Relaxed structures: Zn3In2S6

Biaxial strain was applied to Zn3In2S6 in the (0001) plane. Positive strain is tensile. The atoms and the rest of the lattice relaxed, so that the only stress is the imposed one.

Zn3In2S6 (P3m1), relaxed in PBE+D3(BJ):
{"group": "P3m1", "cell": {"a": 3.864, "c": 18.152}, "sites": [["In", "1a", 0, 0, 0.4263], ["In", "1c", "2/3", "1/3", 0.0368], ["S", "1b", "1/3", "2/3", 0.3459], ["S", "1b", "1/3", "2/3", 0.6668], ["S", "1b", "1/3", "2/3", 0.9797], ["S", "1c", "2/3", "1/3", 0.176], ["S", "1c", "2/3", "1/3", 0.4994], ["S", "1c", "2/3", "1/3", 0.8386], ["Zn", "1b", "1/3", "2/3", 0.2217], ["Zn", "1b", "1/3", "2/3", 0.8004], ["Zn", "1c", "2/3", "1/3", 0.6327]]}

Zn3In2S6 (P3m1), +1.2% biaxial strain in the (0001) plane, relaxed in PBE+D3(BJ):
{"group": "P3m1", "cell": {"a": 3.91, "c": 17.969}, "sites": [["In", "1a", 0, 0, 0.4264], ["In", "1c", "2/3", "1/3", 0.035], ["S", "1b", "1/3", "2/3", 0.3462], ["S", "1b", "1/3", "2/3", 0.6666], ["S", "1b", "1/3", "2/3", 0.9805], ["S", "1c", "2/3", "1/3", 0.1758], ["S", "1c", "2/3", "1/3", 0.4992], ["S", "1c", "2/3", "1/3", 0.8387], ["Zn", "1b", "1/3", "2/3", 0.2206], ["Zn", "1b", "1/3", "2/3", 0.8015], ["Zn", "1c", "2/3", "1/3", 0.6339]]}

Zn3In2S6 (P3m1), +2.4% biaxial strain in the (0001) plane, relaxed in PBE+D3(BJ):
{"group": "P3m1", "cell": {"a": 3.956, "c": 17.767}, "sites": [["In", "1a", 0, 0, 0.4264], ["In", "1c", "2/3", "1/3", 0.0327], ["S", "1b", "1/3", "2/3", 0.3464], ["S", "1b", "1/3", "2/3", 0.6667], ["S", "1b", "1/3", "2/3", 0.9813], ["S", "1c", "2/3", "1/3", 0.1754], ["S", "1c", "2/3", "1/3", 0.499], ["S", "1c", "2/3", "1/3", 0.8394], ["Zn", "1b", "1/3", "2/3", 0.2191], ["Zn", "1b", "1/3", "2/3", 0.8028], ["Zn", "1c", "2/3", "1/3", 0.6351]]}

Zn3In2S6 (P3m1), +3.6% biaxial strain in the (0001) plane, relaxed in PBE+D3(BJ):
{"group": "P3m1", "cell": {"a": 4.003, "c": 17.541}, "sites": [["In", "1a", 0, 0, 0.4263], ["In", "1c", "2/3", "1/3", 0.0297], ["S", "1b", "1/3", "2/3", 0.3465], ["S", "1b", "1/3", "2/3", 0.6672], ["S", "1b", "1/3", "2/3", 0.9823], ["S", "1c", "2/3", "1/3", 0.1746], ["S", "1c", "2/3", "1/3", 0.4989], ["S", "1c", "2/3", "1/3", 0.8407], ["Zn", "1b", "1/3", "2/3", 0.2173], ["Zn", "1b", "1/3", "2/3", 0.8047], ["Zn", "1c", "2/3", "1/3", 0.6364]]}

Zn3In2S6 (P3m1), +3.6% biaxial strain in the (0001) plane, other dimensions held, relaxed in PBE+D3(BJ):
{"group": "P3m1", "cell": {"a": 4.003, "c": 18.151}, "sites": [["In", "1a", 0, 0, 0.4262], ["In", "1c", "2/3", "1/3", 0.0358], ["S", "1b", "1/3", "2/3", 0.3467], ["S", "1b", "1/3", "2/3", 0.6649], ["S", "1b", "1/3", "2/3", 0.9847], ["S", "1c", "2/3", "1/3", 0.1766], ["S", "1c", "2/3", "1/3", 0.4973], ["S", "1c", "2/3", "1/3", 0.8364], ["Zn", "1b", "1/3", "2/3", 0.2213], ["Zn", "1b", "1/3", "2/3", 0.801], ["Zn", "1c", "2/3", "1/3", 0.6335]]}
